PtRuNiSi3 (Pm)

PtRuNiSi3 was built from PtPdNiSi3 (Pm; itself made from NiSi by substitution) by replacing Pd by Ru.

Method
r2SCAN: meta-GGA DFT (our DFT code), gave the structure
HSE06: hybrid DFT (our DFT code), at the r2SCAN geometry
PBEsol: plane-wave DFT (our DFT code), relaxed for itself
SevenNet-0: machine-learned potential, relaxed for itself

Computing times, on virtual CPUs of a shared Intel Xeon server
Method | k-points | One run
r2SCAN (our DFT code) | 7×10×3 | 3.6 min on 2 CPUs
r2SCAN (VASP) | 7×10×3 | not given
PBEsol (our DFT code) | 7×10×3 | 10 min on 1 CPU
r2SCAN+rVV10 (our DFT code) | 7×10×3 | 7.6 min on 1 CPU
HSE06 (our DFT code) | 7×10×3 | 8.8 min on 6 CPUs
SevenNet-0 | n/a | under 1 s on 1 CPU
One run is the wall time to compute the 12-atom cell from scratch, at fixed geometry with those k-points, plus any analysis of its bands, orbitals and charges, which differs between methods.

The properties listed below are for a state with no moment on Ni. HSE06 tends to make a metal's bands too wide and its moments too large, so a GGA is often nearer to measurement. The density of states is a broadened average over interpolated bands, and can be 20% or more from the value at the Fermi level itself.

Structure
The crystal is monoclinic (Pm). Its primitive cell in extended XYZ format, in Å:
12
Lattice="4.9956 0 0.001 0 3.089 0 0.0019 0 10.0993" pbc="T T T"
Si 4.198 0 9.949
Si 0.67 1.544 8.364
Si 4.17 0 6.762
Si 0.694 1.544 5.18
Si 4.183 0 3.492
Si 0.867 1.544 1.568
Ni 3.396 1.544 8.353
Ni 3.399 1.544 5.093
Ru 1.67 0 9.921
Ru 1.671 0 6.779
Pt 1.632 0 3.523
Pt 3.435 1.544 1.718

Properties
Method | Formation energy (eV/atom) | Volume per atom (Å³) | Density of states within 0.4 eV of E_F (states/eV per atom)
r2SCAN | −0.511 | 12.99 | 0.27
HSE06 | n/a | n/a | 0.16
PBEsol | −0.598 | 12.88 | 0.30
SevenNet-0 | −0.543 | 13.33 | n/a

It has no band gap in r2SCAN. It has none in HSE06 either.